Relaxed structures: ZrTiO4

In ZrTiO4 at 6 GPa, every Ti atom was replaced by Ge or Hf. Each began in the structure of ZrTiO4, and the atoms and the lattice relaxed at 6 GPa within its symmetry.

ZrTiO4 (P21/m), at 6 GPa, relaxed in r2SCAN (VASP):
{"group": "P2_1/m", "cell": {"a": 6.202, "b": 3.637, "c": 6.293, "beta": 116.23}, "sites": [["O", "2e", 0.0793, 0.25, 0.6567], ["O", "2e", 0.1478, 0.75, 0.0476], ["O", "2e", 0.3203, 0.25, 0.3891], ["O", "2e", 0.404, 0.75, 0.8323], ["Ti", "2e", 0.0227, 0.75, 0.7333], ["Zr", "2e", 0.4983, 0.75, 0.2469]]}

ZrTiO4 (P21/m), at 6 GPa, relaxed in PBEsol (Quantum ESPRESSO):
{"group": "P2_1/m", "cell": {"a": 6.155, "b": 3.611, "c": 6.228, "beta": 115.7}, "sites": [["O", "2e", 0.0803, 0.25, 0.6569], ["O", "2e", 0.1468, 0.75, 0.0525], ["O", "2e", 0.3225, 0.25, 0.3883], ["O", "2e", 0.4025, 0.75, 0.8345], ["Ti", "2e", 0.0214, 0.75, 0.7363], ["Zr", "2e", 0.4988, 0.75, 0.2472]]}

ZrGeO4 (P21/m), at 6 GPa, relaxed in r2SCAN (VASP):
{"group": "P2_1/m", "cell": {"a": 5.86, "b": 3.57, "c": 6.872, "beta": 114.48}, "sites": [["Ge", "2e", 0.2783, 0.75, 0.9602], ["O", "2e", 0.0781, 0.75, 0.6793], ["O", "2e", 0.1308, 0.75, 0.1335], ["O", "2e", 0.3828, 0.25, 0.0089], ["O", "2e", 0.4022, 0.25, 0.5703], ["Zr", "2e", 0.2368, 0.75, 0.4401]]}

ZrGeO4 (P21/m), at 6 GPa, relaxed in PBEsol (Quantum ESPRESSO):
{"group": "P2_1/m", "cell": {"a": 5.86, "b": 3.544, "c": 6.829, "beta": 115.13}, "sites": [["Ge", "2e", 0.2757, 0.75, 0.9642], ["O", "2e", 0.0751, 0.75, 0.678], ["O", "2e", 0.1219, 0.75, 0.1344], ["O", "2e", 0.3907, 0.25, 0.0257], ["O", "2e", 0.407, 0.25, 0.5763], ["Zr", "2e", 0.2387, 0.75, 0.4446]]}

ZrHfO4 (P21/m), at 6 GPa, relaxed in r2SCAN (VASP):
{"group": "P2_1/m", "cell": {"a": 6.238, "b": 3.557, "c": 6.238, "beta": 110.53}, "sites": [["Hf", "2e", 0.2503, 0.75, 0.999], ["O", "2e", 0.1004, 0.25, 0.1459], ["O", "2e", 0.1493, 0.75, 0.6057], ["O", "2e", 0.3531, 0.25, 0.9019], ["O", "2e", 0.3966, 0.75, 0.3497], ["Zr", "2e", 0.25, 0.25, 0.4989]]}

ZrHfO4 (P21/m), at 6 GPa, relaxed in PBEsol (Quantum ESPRESSO):
{"group": "P2_1/m", "cell": {"a": 6.204, "b": 3.548, "c": 6.206, "beta": 110.27}, "sites": [["Hf", "2e", 0.2505, 0.75, 0.9995], ["O", "2e", 0.1042, 0.25, 0.1442], ["O", "2e", 0.1465, 0.75, 0.6068], ["O", "2e", 0.3557, 0.25, 0.8975], ["O", "2e", 0.3949, 0.75, 0.3535], ["Zr", "2e", 0.2502, 0.25, 0.4994]]}
